Relaxed structures: GeSi5C6

Biaxial strain was applied to GeSi5C6 in the (10-10) plane. Positive strain is tensile. Indices refer to the conventional cell of the ordered crystal (P31m). On the hexagonal axes of the simpler crystal in which Si and Ge aren't told apart, (10-10) is of the type {11-20}. The atoms and the rest of the lattice relaxed, so that the only stress is the imposed one.

GeSi5C6 (P31m), relaxed in LDA (CP2K):
{"group": "P31m", "cell": {"a": 5.317, "c": 5.05}, "sites": [["C", "1a", 0, 0, 0.8889], ["C", "2b", "1/3", "2/3", 0.8726], ["C", "3c", 0, 0.656, 0.3722], ["Ge", "1a", 0, 0, 0.5013], ["Si", "2b", "1/3", "2/3", 0.4989], ["Si", "3c", 0, 0.6638, 0.0001]]}

GeSi5C6 (P31m), -0.5% biaxial strain in the (10-10) plane, relaxed in PBE (GPAW):
{"group": "Cm", "cell": {"a": 5.381, "b": 9.382, "c": 5.103, "beta": 90.0}, "sites": [["C", "2a", 0.3469, 0, 0.6281], ["C", "2a", 0.4994, 0.5, 0.1084], ["C", "4b", 0.3274, 0.3268, 0.6282], ["C", "4b", 0.4995, 0.1667, 0.1274], ["Ge", "2a", 0.4998, 0.5, 0.4993], ["Si", "2a", 0.3367, 0, 0.0002], ["Si", "4b", 0.3317, 0.3317, 0.0002], ["Si", "4b", 0.4999, 0.1666, 0.5012]]}

GeSi5C6 (P31m), -0.5% biaxial strain in the (10-10) plane, relaxed in LDA (CP2K):
{"group": "Cm", "cell": {"a": 5.29, "b": 9.223, "c": 5.025, "beta": 90.0}, "sites": [["C", "2a", 0.3445, 0, 0.6276], ["C", "2a", 0.4995, 0.5, 0.111], ["C", "4b", 0.3285, 0.328, 0.6277], ["C", "4b", 0.4995, 0.1667, 0.1273], ["Ge", "2a", 0.4999, 0.5, 0.4988], ["Si", "2a", 0.3363, 0, 0], ["Si", "4b", 0.332, 0.3319, 0.0001], ["Si", "4b", 0.4999, 0.1667, 0.5012]]}

GeSi5C6 (P31m), +0.5% biaxial strain in the (10-10) plane, relaxed in PBE (GPAW):
{"group": "Cm", "cell": {"a": 5.435, "b": 9.352, "c": 5.155, "beta": 90.0}, "sites": [["C", "2a", 0.0005, 0, 0.1086], ["C", "2a", 0.3459, 0, 0.6285], ["C", "4b", 0.0005, 0.3333, 0.1277], ["C", "4b", 0.3263, 0.3268, 0.6285], ["Ge", "2a", 0.0001, 0, 0.4989], ["Si", "2a", 0.3366, 0, 0.9999], ["Si", "4b", 0, 0.3333, 0.5011], ["Si", "4b", 0.3316, 0.3317, 0.9998]]}

GeSi5C6 (P31m), +0.5% biaxial strain in the (10-10) plane, relaxed in LDA (CP2K):
{"group": "Cm", "cell": {"a": 5.343, "b": 9.196, "c": 5.076, "beta": 90.0}, "sites": [["C", "2a", 0.0005, 0, 0.8888], ["C", "2a", 0.3436, 0, 0.372], ["C", "4b", 0.0005, 0.3333, 0.8724], ["C", "4b", 0.3275, 0.328, 0.372], ["Ge", "2a", 0.0001, 0, 0.5015], ["Si", "2a", 0.3361, 0, 0.0003], ["Si", "4b", 0.0001, 0.3333, 0.499], ["Si", "4b", 0.3318, 0.3319, 0.0003]]}

GeSi5C6 (P31m), +1% biaxial strain in the (10-10) plane, relaxed in PBE (GPAW):
{"group": "Cm", "cell": {"a": 5.462, "b": 9.338, "c": 5.18, "beta": 90.0}, "sites": [["C", "2a", 0.001, 0, 0.1087], ["C", "2a", 0.3454, 0, 0.6287], ["C", "4b", 0.0009, 0.3333, 0.1278], ["C", "4b", 0.3257, 0.3268, 0.6286], ["Ge", "2a", 0.0003, 0, 0.4987], ["Si", "2a", 0.3365, 0, 0.9997], ["Si", "4b", 0.0001, 0.3333, 0.501], ["Si", "4b", 0.3316, 0.3317, 0.9997]]}

GeSi5C6 (P31m), +1% biaxial strain in the (10-10) plane, relaxed in LDA (CP2K):
{"group": "Cm", "cell": {"a": 5.37, "b": 9.183, "c": 5.101, "beta": 90.0}, "sites": [["C", "2a", 0.0009, 0, 0.8887], ["C", "2a", 0.3432, 0, 0.3718], ["C", "4b", 0.0009, 0.3333, 0.8723], ["C", "4b", 0.327, 0.3279, 0.3719], ["Ge", "2a", 0.0003, 0, 0.5017], ["Si", "2a", 0.3361, 0, 0.0004], ["Si", "4b", 0.0001, 0.3333, 0.4991], ["Si", "4b", 0.3318, 0.3319, 0.0004]]}

GeSi5C6 (P31m), +1% biaxial strain in the (10-10) plane, other dimensions held, relaxed in PBE (GPAW):
{"group": "Cm", "cell": {"a": 5.462, "b": 9.366, "c": 5.18, "beta": 90.0}, "sites": [["C", "2a", 0.0008, 0, 0.1087], ["C", "2a", 0.3457, 0, 0.6286], ["C", "4b", 0.0007, 0.3333, 0.1277], ["C", "4b", 0.326, 0.3268, 0.6285], ["Ge", "2a", 0.0002, 0, 0.4988], ["Si", "2a", 0.3366, 0, 0.9998], ["Si", "4b", 0.0001, 0.3333, 0.5011], ["Si", "4b", 0.3316, 0.3317, 0.9997]]}

GeSi5C6 (P31m), +1% biaxial strain in the (10-10) plane, other dimensions held, relaxed in LDA (CP2K):
{"group": "Cm", "cell": {"a": 5.37, "b": 9.209, "c": 5.101, "beta": 90.0}, "sites": [["C", "2a", 0.0007, 0, 0.8888], ["C", "2a", 0.3434, 0, 0.3719], ["C", "4b", 0.0007, 0.3333, 0.8724], ["C", "4b", 0.3272, 0.3279, 0.372], ["Ge", "2a", 0.0002, 0, 0.5016], ["Si", "2a", 0.3361, 0, 0.0003], ["Si", "4b", 0.0001, 0.3333, 0.499], ["Si", "4b", 0.3318, 0.3319, 0.0004]]}
